Triclinic LiAgAu2I8 from first principles

The starting structure is that of LiAuI4 (P2_1/c), with half of the Li replaced by Ag in one ordered arrangement.

The geometry is from PBE+D3(BJ) (VASP, 520 eV cutoff) under symmetry constraints. Single-point runs followed with the hybrid HSE06@PBE (GPAW). Values from the machine-learned potential SevenNet-0+D3(BJ) follow a separate relaxation.

Computing times, on virtual CPUs of a shared server
Method | k-points | One run
PBE+D3(BJ) (VASP) | 6×4×2 | not given
r2SCAN (VASP) | 6×4×2 | not given
HSE06@PBE (GPAW) | 3×2×1 | 36 s on 4 CPUs
SevenNet-0+D3(BJ) | n/a | under 1 s on 1 CPU
One run is the wall time to compute the 12-atom cell from scratch, at fixed geometry with those k-points, plus any analysis of its bands, orbitals and charges, which differs between methods.

The HSE06@PBE k-mesh misses a band edge, which was reached by a step of 0.40 eV along the PBE+D3(BJ) bands. Spin-orbit coupling is left out of the properties listed below, though the crystal holds I. The formation energy's elemental references include the I2 molecule.

Band gap (eV): PBE+D3(BJ) gives 0.14, HSE06@PBE gives 0.94
Formation energy (eV/atom): PBE+D3(BJ) gives −0.554, SevenNet-0+D3(BJ) gives −0.580
Volume per atom (Å³): PBE+D3(BJ) gives 32.23, SevenNet-0+D3(BJ) gives 31.98
Bulk modulus (GPa): SevenNet-0+D3(BJ) gives 20

At 0 K, SevenNet-0+D3(BJ) finds it unstable, with imaginary vibration at the zone centre (down to 63i cm⁻¹).

The crystal is triclinic (P-1). Its primitive cell in extended XYZ format, in Å:
12
Lattice="4.3164 -0.0415 -0.0538 -0.0687 7.1123 0.0151 -0.1535 -0.5975 12.6013" pbc="T T T"
Li 2.124 3.535 -0.019
Ag -0.077 -0.299 6.301
I 1.885 5.39 7.838
I 4.039 4.271 11.049
I 2.209 1.083 4.725
I 0.056 2.202 1.514
I 3.55 2.006 8.139
I 1.37 0.653 10.768
I 0.544 4.467 4.424
I 2.725 5.82 1.795
Au 0 0 0
Au 2.047 3.237 6.281